Cd2Mg3ZnO6 (P1)

Cd2Mg3ZnO6 was built from CdZn2O3 (R3; itself made from ZnO by substitution) by replacing 75% of the Zn by Mg in an ordered pattern.

How was it computed?
Structure relaxed by r2SCAN in the program VASP. Also run on that structure: the hybrid HSE06@PBE (GPAW). Relaxed separately: PBEsol (Quantum ESPRESSO).

Computing times, on virtual CPUs of a shared Intel Xeon server
Method | k-points | One run
r2SCAN (VASP) | 5×5×5 | not given
PBEsol (Quantum ESPRESSO) | 5×5×5 | 2.4 min on 8 CPUs
mBJ (VASP) | 5×5×5 | not given
HSE06@PBE (GPAW) | 3×3×3 | not given
One run is the wall time to compute the 12-atom cell from scratch, at fixed geometry with those k-points, plus any analysis of its bands, orbitals and charges, which differs between methods.

Where are the atoms?
Triclinic, P1 (No. 1), with a = 5.826 Å, b = 5.830 Å, c = 6.354 Å, α = 62.9°, β = 62.8°, γ = 60.1°
O (0.965, 0.254, 0.137), (0.126, 0.126, 0.626), (0.253, 0.644, 0.136), (0.474, 0.479, 0.570), (0.642, 0.964, 0.141), (0.797, 0.795, 0.609)
Zn (0.844, 0.156, 0.501)
Mg (0.999, 0.000, 0.999), (0.158, 0.502, 0.498), (0.500, 0.842, 0.501)
Cd (0.343, 0.338, 0.978), (0.659, 0.661, 0.021)

What does the calculation predict?
Property | r2SCAN | HSE06@PBE | PBEsol
Band gap (eV) | 1.82 | 2.82 | 1.27
Formation energy (eV/atom) | −2.104 | n/a | −1.894
Volume per atom (Å³) | 13.25 | n/a | 13.22
Harmonic-mean electron mass (m_e) | 0.275 | n/a | 0.232
Harmonic-mean hole mass (m_e) | 1.09 | n/a | 0.85

In r2SCAN the gap is direct; the valence edge is mainly O p; the conduction edge is mainly O s and Cd s. mBJ in the program VASP disagrees on the harmonic-mean hole mass, giving 1.86 m_e.

What is known of its stability?
At 0 K, the machine-learned potential MACE-MPA-0 finds no imaginary vibration at the zone centre.